Orthorhombic Y3Sc2AlN6 from first principles

This crystal was derived from YScN2 (Pmmm; itself made from ScN by substitution) by replacing 33.3% of the Sc by In in an ordered pattern, then replacing In by Al.

Method
VASP relaxed the cell in HSE06, with PBE PAW potentials (N, Al, Sc_sv, Y_sv), a 520 eV cutoff, Gaussian smearing of 0.02 eV, 25% exact exchange screened at 0.2 1/Å, and energies, forces and stresses corrected to twice the k-points along each axis by r2SCAN's change. A copy was also relaxed with r2SCAN (VASP) and the machine-learned potential MACE-MPA-0.

Computing times, on virtual CPUs of a shared Intel Xeon server
Method | k-points | One run
HSE06 (VASP) | 5×3×2 | 17 min on 16 CPUs
r2SCAN (VASP) | 8×6×3 | 4.3 min on 2 CPUs
SCAN (VASP) | 8×6×3 | 10 min on 1 CPU
MVS (VASP) | 8×6×3 | 5.8 min on 1 CPU
MACE-MPA-0 | n/a | under 1 s on 1 CPU
One run is the wall time to compute the 12-atom cell from scratch, at fixed geometry with those k-points, plus any analysis of its bands, orbitals and charges, which differs between methods. Semilocal runs correct the energies, forces and stresses of HSE06 (VASP) for a coarse k-mesh, and a single run's time leaves them out.

A machine-learned potential finds that this structure, once disturbed, distorts and gains at least 10 meV per atom. The HSE06 k-mesh is coarse, which can put its gap about 0.05 eV off.

Structure
The crystal is orthorhombic (Pmm2). Its primitive cell in extended XYZ format, in Å:
12
Lattice="3.2525 0 0 0 4.7046 0 0 0 9.8139" pbc="T T T"
N 0 2.352 9.793
N 1.626 0 1.76
N 0 2.352 3.408
N 1.626 0 5.022
N 0 2.352 6.412
N 1.626 0 7.94
Al 0 0 6.467
Sc 0 0 3.416
Sc 1.626 2.352 4.944
Y 1.626 2.352 8.032
Y 0 0 9.778
Y 1.626 2.352 1.726

Properties
Method | Band gap (eV) | Formation energy (eV/atom) | Volume per atom (Å³) | Harmonic-mean electron mass (m_e)
HSE06 | 1.17 | −1.719 | 12.51 | n/a
r2SCAN | 0.60 | −1.830 | 12.64 | 0.277
MACE-MPA-0 | n/a | −1.574 | 12.76 | n/a

In HSE06 the gap is indirect; the valence edge is mainly N p. PBEsol in the program Quantum ESPRESSO disagrees on the band gap, giving 0.14 eV. Local-orbital vdW-DF-cx in the program SIESTA disagrees on the band gap, giving 0.17 eV.

Stability
At 0 K, MACE-MPA-0 finds it unstable, with imaginary vibration at the zone centre (down to 324i cm⁻¹).